Relaxed structures: Nd2CuO4

A uniaxial stress strained Nd2CuO4 along [100]. Positive strain is tensile. The atoms and the rest of the lattice relaxed, so that the only stress is the imposed one.

Nd2CuO4 (I4/mmm), +1.5% uniaxial strain along [100], spin-polarized, relaxed in PBEsol (VASP):
{"group": "Immm", "cell": {"a": 3.865, "b": 3.953, "c": 11.735}, "sites": [["Cu", "2a", 0, 0, 0], ["Nd", "4i", 0, 0, 0.3536], ["O", "2b", 0, 0.5, 0.5], ["O", "2d", 0, 0.5, 0], ["O", "4j", 0, 0.5, 0.2514]]}

Nd2CuO4 (I4/mmm), +3% uniaxial strain along [100], spin-polarized, relaxed in PBEsol (VASP):
{"group": "Immm", "cell": {"a": 3.838, "b": 4.011, "c": 11.71}, "sites": [["Cu", "2a", 0, 0, 0], ["Nd", "4i", 0, 0, 0.3534], ["O", "2b", 0, 0.5, 0.5], ["O", "2d", 0, 0.5, 0], ["O", "4j", 0, 0.5, 0.2526]]}

Nd2CuO4 (I4/mmm), +4.5% uniaxial strain along [100], spin-polarized, relaxed in PBEsol (VASP):
{"group": "Immm", "cell": {"a": 3.813, "b": 4.07, "c": 11.686}, "sites": [["Cu", "2a", 0, 0, 0], ["Nd", "4i", 0, 0, 0.3533], ["O", "2b", 0, 0.5, 0.5], ["O", "2d", 0, 0.5, 0], ["O", "4j", 0, 0.5, 0.2537]]}

Nd2CuO4 (I4/mmm), +4.5% uniaxial strain along [100], other dimensions held, spin-polarized, relaxed in PBEsol (VASP):
{"group": "Immm", "cell": {"a": 3.895, "b": 4.07, "c": 11.761}, "sites": [["Cu", "2a", 0, 0, 0], ["Nd", "4i", 0, 0, 0.3526], ["O", "2b", 0, 0.5, 0.5], ["O", "2d", 0, 0.5, 0], ["O", "4j", 0, 0.5, 0.2521]]}
